In3GaBNP4 (Cm)

In3GaBNP4 was derived from Ga4BNP4 (Cm; itself made from GaP by substitution) by replacing 75% of the Ga by In in an ordered pattern.

Structure relaxed by HSE06 in our DFT code. Relaxed separately: r2SCAN (our DFT code).

Computing times, on virtual CPUs of a shared Intel Xeon server
Method | k-points | One run
HSE06 (our DFT code) | 9×9×9 | 1.8 min on 16 CPUs
r2SCAN (our DFT code) | 9×9×9 | 4.2 min on 2 CPUs
HISS (our DFT code) | 5×5×5 | 93 s on 4 CPUs
One run is the wall time to compute the 10-atom cell from scratch, at fixed geometry with those k-points, plus any analysis of its bands, orbitals and charges, which differs between methods.

The formation energy's elemental references include orthorhombic P.

Band gap (eV): HSE06 gives 0.71, r2SCAN gives 0.30
Formation energy (eV/atom): HSE06 gives −0.138, r2SCAN gives −0.192
Volume per atom (Å³): HSE06 gives 19.06, r2SCAN gives 19.18

In HSE06 the gap is indirect. The hybrid HISS in our DFT code disagrees on the band gap, giving 1.03 eV. Local-orbital LDA in the program CP2K disagrees on the band gap, giving 0.00 eV.

At 0 K, the machine-learned potential PET-OMAD-S finds no imaginary vibration in a supercell of 40 atoms. Its HSE06 energy of mixing from Ga4BNP4 and In4BNP4 in the Cm structure is +7 meV/atom.

The crystal is monoclinic (Cm). Its primitive cell in JSON:
{"lattice_angstrom": [[0.0, -3.7976, 0.0], [-6.0152, 1.8988, -0.0488], [-1.7059, 1.8988, -8.3578]], "species": ["B", "N", "P", "P", "P", "P", "Ga", "In", "In", "In"], "fractional": [[0.1704, 0.5481, 0.7928], [0.0384, 0.3023, 0.7746], [0.2107, 0.8187, 0.6028], [0.393, 0.4206, 0.3653], [0.574, 0.0305, 0.1176], [0.7725, 0.6483, 0.8967], [0.9915, 0.0245, 0.9584], [0.4378, 0.2212, 0.6544], [0.6125, 0.8159, 0.4092], [0.7991, 0.4199, 0.1783]]}